Relaxed structures: MgTe2

In MgTe2, every Te atom was replaced by S or Se. Each began in the structure of MgTe2, and the atoms and the lattice relaxed within its symmetry.

MgS2 (Pnnm), relaxed in r2SCAN (VASP):
{"group": "Pnnm", "cell": {"a": 4.924, "b": 6.099, "c": 3.86}, "sites": [["Mg", "2a", 0, 0, 0], ["S", "4g", 0.1701, 0.3982, 0]]}

MgS2 (Pnnm), relaxed in LDA (ABINIT):
{"group": "Pnnm", "cell": {"a": 4.855, "b": 6.012, "c": 3.811}, "sites": [["Mg", "2a", 0, 0, 0], ["S", "4g", 0.1727, 0.3973, 0]]}

MgSe2 (Pnnm), held on the lattice of MgTe2, relaxed in LDA (ABINIT):
{"group": "Pnnm", "cell": {"a": 5.687, "b": 6.973, "c": 4.35}, "sites": [["Mg", "2a", 0, 0, 0], ["Se", "4g", 0.1751, 0.3996, 0]]}
